Crystal record: Mg4RhPd (P4/mmm)

This crystal was modelled from Mg4RhAg (P4/mmm) by replacing Ag by Pd.

How was it computed?
The geometry is from r2SCAN (our DFT code, 500 eV cutoff) under symmetry constraints. Values from the hybrid HSE06 (our DFT code), PBEsol (our DFT code) and the machine-learned potential PET-OMAD-S follow a separate relaxation.

Computing times, on virtual CPUs of a shared AMD EPYC server
Method | k-points | One run
r2SCAN (our DFT code) | 11×11×4 | 34 s on 1 CPU
r2SCAN (VASP) | 11×11×4 | not given
PBEsol (our DFT code) | 11×11×4 | 24 s on 1 CPU
r2SCAN+SOC (VASP) | 11×11×4 | not given
SCAN+rVV10 (VASP) | 11×11×4 | not given
HSE06 (our DFT code) | 9×9×3 | 49 s on 2 CPUs
PET-OMAD-S | n/a | under 1 s on 1 CPU
One run is the wall time to compute the 6-atom cell from scratch, at fixed geometry with those k-points, plus any analysis of its bands, orbitals and charges, which differs between methods.

HSE06 tends to make a metal's bands too wide and its moments too large, so a GGA is often nearer to measurement. The density of states is a broadened average over interpolated bands, and can be 20% or more from the value at the Fermi level itself.

Where are the atoms?
data_Mg4RhPd
_symmetry_space_group_name_H-M 'P4/mmm'
_symmetry_Int_Tables_number 123
_cell_length_a 3.197
_cell_length_b 3.197
_cell_length_c 10.174
_cell_angle_alpha 90
_cell_angle_beta 90
_cell_angle_gamma 90
loop_
_atom_site_label
_atom_site_fract_x
_atom_site_fract_y
_atom_site_fract_z
Mg1 0 0 0.351
Mg2 0.5 0.5 0.1404
Rh1 0 0 0
Pd1 0.5 0.5 0.5

What is known of its stability?
At 0 K, r2SCAN finds no imaginary vibration at the zone centre.

What does the calculation predict?
Formation energy (eV/atom): r2SCAN gives −0.472, HSE06 gives −0.575, PBEsol gives −0.431, PET-OMAD-S gives −0.429
Volume per atom (Å³): r2SCAN gives 17.33, HSE06 gives 17.49, PBEsol gives 17.21, PET-OMAD-S gives 17.11
Bulk modulus (GPa): HSE06 gives 65, PBEsol gives 67, PET-OMAD-S gives 66
Density of states at E_F (states/eV per atom): r2SCAN gives 0.33, HSE06 gives 0.28, PBEsol gives 0.35
Shear modulus (GPa): PBEsol gives 38, PET-OMAD-S gives 37
Debye temperature from elasticity (K): PBEsol gives 355, PET-OMAD-S gives 353
Highest phonon at Γ (cm⁻¹): r2SCAN gives 329, HSE06 gives 327, PBEsol gives 324, PET-OMAD-S gives 325

It has no band gap in r2SCAN. It has none in HSE06 either.